Relaxed structures: Cu3SbS4

The amount of As in Cu3SbS4 was varied, by putting it in place of one S atom in cells of 32, 16 and 8 atoms. In each cell the atoms and the lattice relaxed.

As substituting for S in Cu3SbS4 (P-43m), 6.25% As, relaxed in r2SCAN (VASP):
{"group": "R3m", "cell": {"a": 15.177, "c": 9.385}, "sites": [["As", "3a", 0, 0, 0.7838], ["Cu", "9b", 0.0821, 0.1642, 0.1652], ["Cu", "9b", 0.1748, 0.0874, 0.8331], ["Cu", "18c", 0.0002, 0.2484, 0.4987], ["S", "9b", 0.0014, 0.5007, 0.7664], ["S", "9b", 0.0862, 0.1724, 0.4089], ["S", "9b", 0.1606, 0.0803, 0.0761], ["S", "18c", 0.0857, 0.41, 0.4088], ["Sb", "3a", 0, 0, 0.5103], ["Sb", "9b", 0.0011, 0.5005, 0.5039]]}

As substituting for S in Cu3SbS4 (P-43m), 6.25% As, relaxed in PBEsol (VASP):
{"group": "R3m", "cell": {"a": 15.071, "c": 9.326}, "sites": [["As", "3a", 0, 0, 0.7888], ["Cu", "9b", 0.082, 0.1641, 0.1653], ["Cu", "9b", 0.1765, 0.0883, 0.8341], ["Cu", "18c", 0.0004, 0.2486, 0.4977], ["S", "9b", 0.0015, 0.5007, 0.7706], ["S", "9b", 0.0869, 0.1739, 0.4079], ["S", "9b", 0.1583, 0.0791, 0.075], ["S", "18c", 0.0866, 0.4091, 0.4067], ["Sb", "3a", 0, 0, 0.5116], ["Sb", "9b", 0.0011, 0.5005, 0.5048]]}

As substituting for S in Cu3SbS4 (P-43m), 12.5% As, relaxed in r2SCAN (VASP):
{"group": "R3m", "cell": {"a": 7.582, "c": 18.919}, "sites": [["As", "3a", 0, 0, 0.3568], ["Cu", "9b", 0.1677, 0.3354, 0.8354], ["Cu", "9b", 0.1757, 0.3515, 0.3326], ["S", "3a", 0, 0, 0.8685], ["S", "9b", 0.0083, 0.5042, 0.8784], ["S", "9b", 0.0176, 0.5088, 0.3814], ["Sb", "3a", 0, 0, 0.4925], ["Sb", "3a", 0, 0, 0.9991]]}

As substituting for S in Cu3SbS4 (P-43m), 12.5% As, relaxed in PBEsol (VASP):
{"group": "R3m", "cell": {"a": 7.529, "c": 18.806}, "sites": [["As", "3a", 0, 0, 0.6454], ["Cu", "9b", 0.0021, 0.5011, 0.4974], ["Cu", "9b", 0.0216, 0.5108, 0.0012], ["S", "3a", 0, 0, 0.1337], ["S", "9b", 0.1727, 0.3454, 0.4544], ["S", "9b", 0.177, 0.354, 0.9509], ["Sb", "3a", 0, 0, 0.0014], ["Sb", "3a", 0, 0, 0.5081]]}

As substituting for S in Cu3SbS4 (P-43m), 25% As, relaxed in r2SCAN (VASP):
{"group": "R3m", "cell": {"a": 7.571, "c": 9.564}, "sites": [["As", "3a", 0, 0, 0.7154], ["Cu", "9b", 0.0201, 0.5101, 0.0035], ["S", "9b", 0.1698, 0.3396, 0.0968], ["Sb", "3a", 0, 0, 0.9838]]}

As substituting for S in Cu3SbS4 (P-43m), 25% As, relaxed in PBEsol (VASP):
{"group": "R3m", "cell": {"a": 7.514, "c": 9.499}, "sites": [["As", "3a", 0, 0, 0.7096], ["Cu", "9b", 0.0242, 0.5121, 0.0039], ["S", "9b", 0.1709, 0.3417, 0.0992], ["Sb", "3a", 0, 0, 0.9812]]}
